Relaxed structures: Be12Ti

Biaxial strain was applied to Be12Ti in the (100) plane. Positive strain is tensile. The atoms and the rest of the lattice relaxed, so that the only stress is the imposed one.

Be12Ti (I4/mmm), +0.75% biaxial strain in the (100) plane, relaxed in PBE (Quantum ESPRESSO):
{"group": "Immm", "cell": {"a": 4.197, "b": 7.311, "c": 7.373}, "sites": [["Be", "4g", 0, 0.3505, 0], ["Be", "4h", 0, 0.2828, 0.5], ["Be", "4i", 0, 0, 0.351], ["Be", "4j", 0, 0.5, 0.2828], ["Be", "8k", 0.25, 0.25, 0.25], ["Ti", "2a", 0, 0, 0]]}

Be12Ti (I4/mmm), +1.5% biaxial strain in the (100) plane, relaxed in PBE (Quantum ESPRESSO):
{"group": "Immm", "cell": {"a": 4.228, "b": 7.305, "c": 7.428}, "sites": [["Be", "4g", 0, 0.3501, 0], ["Be", "4h", 0, 0.2829, 0.5], ["Be", "4i", 0, 0, 0.3511], ["Be", "4j", 0, 0.5, 0.2829], ["Be", "8k", 0.25, 0.25, 0.25], ["Ti", "2a", 0, 0, 0]]}

Be12Ti (I4/mmm), +2.25% biaxial strain in the (100) plane, relaxed in PBE (Quantum ESPRESSO):
{"group": "Immm", "cell": {"a": 4.259, "b": 7.3, "c": 7.483}, "sites": [["Be", "4g", 0, 0.3497, 0], ["Be", "4h", 0, 0.2829, 0.5], ["Be", "4i", 0, 0, 0.3511], ["Be", "4j", 0, 0.5, 0.283], ["Be", "8k", 0.25, 0.25, 0.25], ["Ti", "2a", 0, 0, 0]]}

Be12Ti (I4/mmm), +2.25% biaxial strain in the (100) plane, other dimensions held, relaxed in PBE (Quantum ESPRESSO):
{"group": "Immm", "cell": {"a": 4.259, "b": 7.318, "c": 7.483}, "sites": [["Be", "4g", 0, 0.3497, 0], ["Be", "4h", 0, 0.2829, 0.5], ["Be", "4i", 0, 0, 0.351], ["Be", "4j", 0, 0.5, 0.283], ["Be", "8k", 0.25, 0.25, 0.25], ["Ti", "2a", 0, 0, 0]]}
